Relaxed structures: HfCuSi2

Films of HfCuSi2 with (100) faces were cut to different thicknesses. Each has the bulk's composition, and bare surfaces. The in-plane lattice was held at the bulk's, and all atoms relaxed.

HfCuSi2 (P4/nmm), relaxed in r2SCAN+SOC:
{"group": "P4/nmm", "origin": 2, "cell": {"a": 3.661, "c": 8.971}, "sites": [["Cu", "2a", 0.25, 0.75, 0], ["Hf", "2c", 0.25, 0.25, 0.7341], ["Si", "2b", 0.25, 0.75, 0.5], ["Si", "2c", 0.25, 0.25, 0.171]]}

The (100) surface of HfCuSi2 (P4/nmm), 3.7 Å film, relaxed in r2SCAN:
8
Lattice="3.663 0 0 0 8.9754 0 0 0 14.8285" pbc="T T F"
Si 1.832 8.792 6.222
Cu 0 1.178 6.303
Hf 0 6.877 6.759
Si 0 3.816 7.127
Si 1.832 5.159 7.701
Hf 1.832 2.099 8.07
Cu 1.832 7.797 8.526
Si 0 0.183 8.606

The (100) surface of HfCuSi2 (P4/nmm), 3.7 Å film, relaxed in PBEsol:
8
Lattice="3.6552 0 0 0 8.8513 0 0 0 14.8285" pbc="T T F"
Si 1.828 8.708 6.236
Cu 0 1.238 6.324
Hf 0 6.786 6.717
Si 0 3.747 7.122
Si 1.828 5.105 7.707
Hf 1.828 2.065 8.111
Cu 1.828 7.613 8.504
Si 0 0.143 8.592

The (100) surface of HfCuSi2 (P4/nmm), 3.7 Å film, relaxed in r2SCAN+SOC:
8
Lattice="3.6613 0 0 0 8.9712 0 0 0 14.8285" pbc="T T F"
Si 1.831 8.786 6.225
Cu 0 1.178 6.302
Hf 0 6.871 6.761
Si 0 3.816 7.123
Si 1.831 5.155 7.705
Hf 1.831 2.1 8.068
Cu 1.831 7.793 8.526
Si 0 0.185 8.604

The (100) surface of HfCuSi2 (P4/nmm), 5.5 Å film, relaxed in r2SCAN:
12
Lattice="3.663 0 0 0 8.9754 0 0 0 16.657" pbc="T T F"
Cu 0 0.064 6.539
Hf 1.832 2.265 6.484
Si 1.832 7.636 6.53
Si 0 4.22 6.616
Cu 1.832 0.164 8.328
Si 0 1.851 8.328
Si 1.832 4.364 8.328
Hf 0 6.455 8.328
Si 0 4.22 10.041
Cu 0 0.064 10.118
Si 1.832 7.636 10.127
Hf 1.832 2.265 10.173

The (100) surface of HfCuSi2 (P4/nmm), 5.5 Å film, relaxed in PBEsol:
12
Lattice="3.6552 0 0 0 8.8513 0 0 0 16.657" pbc="T T F"
Cu 0 0.048 6.537
Hf 1.828 2.236 6.493
Si 1.828 7.481 6.518
Si 0 4.209 6.607
Cu 1.828 0.132 8.328
Si 0 1.83 8.328
Si 1.828 4.321 8.328
Hf 0 6.402 8.328
Si 0 4.209 10.05
Cu 0 0.048 10.12
Si 1.828 7.481 10.139
Hf 1.828 2.236 10.163

The (100) surface of HfCuSi2 (P4/nmm), 5.5 Å film, relaxed in r2SCAN+SOC:
12
Lattice="3.6613 0 0 0 8.9712 0 0 0 16.657" pbc="T T F"
Cu 0 0.065 6.538
Hf 1.831 2.263 6.484
Si 1.831 7.631 6.531
Si 0 4.218 6.615
Cu 1.831 0.164 8.328
Si 0 1.851 8.328
Si 1.831 4.362 8.328
Hf 0 6.452 8.328
Si 0 4.218 10.042
Cu 0 0.065 10.119
Si 1.831 7.631 10.126
Hf 1.831 2.263 10.173

The (100) surface of HfCuSi2 (P4/nmm), 7.3 Å film, relaxed in r2SCAN:
16
Lattice="3.663 0 0 0 8.9754 0 0 0 18.4854" pbc="T T F"
Si 1.832 7.858 6.374
Cu 0 0.165 6.606
Hf 1.832 2.304 6.635
Si 0 4.335 6.638
Hf 0 6.587 8.127
Si 1.832 4.44 8.289
Cu 1.832 0.07 8.408
Si 0 1.687 8.447
Si 1.832 7.289 10.039
Cu 0 8.906 10.077
Si 0 4.536 10.196
Hf 1.832 2.388 10.358
Si 1.832 4.641 11.848
Hf 0 6.672 11.85
Cu 1.832 8.81 11.879
Si 0 1.117 12.112

The (100) surface of HfCuSi2 (P4/nmm), 7.3 Å film, relaxed in PBEsol:
16
Lattice="3.6552 0 0 0 8.8513 0 0 0 18.4854" pbc="T T F"
Si 1.828 7.686 6.39
Cu 0 0.147 6.594
Hf 1.828 2.261 6.614
Si 0 4.284 6.634
Hf 0 6.504 8.151
Si 1.828 4.377 8.304
Cu 1.828 0.065 8.403
Si 0 1.693 8.43
Si 1.828 7.158 10.055
Cu 0 8.787 10.082
Si 0 4.474 10.182
Hf 1.828 2.347 10.334
Si 1.828 4.568 11.851
Hf 0 6.59 11.872
Cu 1.828 8.704 11.891
Si 0 1.165 12.095

The (100) surface of HfCuSi2 (P4/nmm), 7.3 Å film, relaxed in r2SCAN+SOC:
16
Lattice="3.6613 0 0 0 8.9712 0 0 0 18.4854" pbc="T T F"
Si 1.831 7.853 6.374
Cu 0 0.166 6.605
Hf 1.831 2.303 6.637
Si 0 4.333 6.637
Hf 0 6.584 8.128
Si 1.831 4.439 8.289
Cu 1.831 0.069 8.408
Si 0 1.687 8.447
Si 1.831 7.285 10.038
Cu 0 8.902 10.077
Si 0 4.533 10.196
Hf 1.831 2.387 10.358
Si 1.831 4.638 11.848
Hf 0 6.668 11.849
Cu 1.831 8.805 11.881
Si 0 1.119 12.112

The (100) surface of HfCuSi2 (P4/nmm), 9.1 Å film, relaxed in r2SCAN:
20
Lattice="3.663 0 0 0 8.9754 0 0 0 20.3139" pbc="T T F"
Si 1.832 7.743 6.387
Cu 0 0.088 6.509
Hf 1.832 2.294 6.586
Si 0 4.335 6.615
Hf 0 6.562 8.218
Si 0 1.563 8.34
Si 1.832 4.444 8.277
Cu 1.832 8.952 8.43
Hf 1.832 2.362 10.157
Si 0 4.476 10.157
Si 1.832 7.328 10.157
Cu 0 8.927 10.157
Cu 1.832 8.952 11.884
Si 0 1.563 11.974
Si 1.832 4.444 12.037
Hf 0 6.562 12.096
Hf 1.832 2.294 13.727
Si 0 4.335 13.699
Cu 0 0.088 13.805
Si 1.832 7.743 13.927

The (100) surface of HfCuSi2 (P4/nmm), 9.1 Å film, relaxed in PBEsol:
20
Lattice="3.6552 0 0 0 8.8513 0 0 0 20.3139" pbc="T T F"
Si 1.828 7.575 6.411
Cu 0 0.076 6.513
Hf 1.828 2.255 6.573
Si 0 4.288 6.617
Hf 0 6.485 8.243
Si 0 1.584 8.337
Si 1.828 4.386 8.288
Cu 1.828 8.837 8.423
Hf 1.828 2.323 10.157
Si 0 4.415 10.157
Si 1.828 7.214 10.157
Cu 0 8.815 10.157
Cu 1.828 8.837 11.891
Si 0 1.584 11.977
Si 1.828 4.386 12.025
Hf 0 6.485 12.071
Hf 1.828 2.255 13.741
Si 0 4.288 13.697
Cu 0 0.076 13.801
Si 1.828 7.575 13.903

The (100) surface of HfCuSi2 (P4/nmm), 9.1 Å film, relaxed in r2SCAN+SOC:
20
Lattice="3.6613 0 0 0 8.9712 0 0 0 20.3139" pbc="T T F"
Si 1.831 7.738 6.389
Cu 0 0.088 6.51
Hf 1.831 2.293 6.589
Si 0 4.333 6.615
Hf 0 6.56 8.218
Si 0 1.563 8.341
Si 1.831 4.443 8.278
Cu 1.831 8.947 8.431
Hf 1.831 2.362 10.157
Si 0 4.475 10.157
Si 1.831 7.322 10.157
Cu 0 8.922 10.157
Cu 1.831 8.947 11.883
Si 0 1.563 11.973
Si 1.831 4.443 12.036
Hf 0 6.56 12.096
Hf 1.831 2.293 13.725
Si 0 4.333 13.698
Cu 0 0.088 13.804
Si 1.831 7.738 13.925
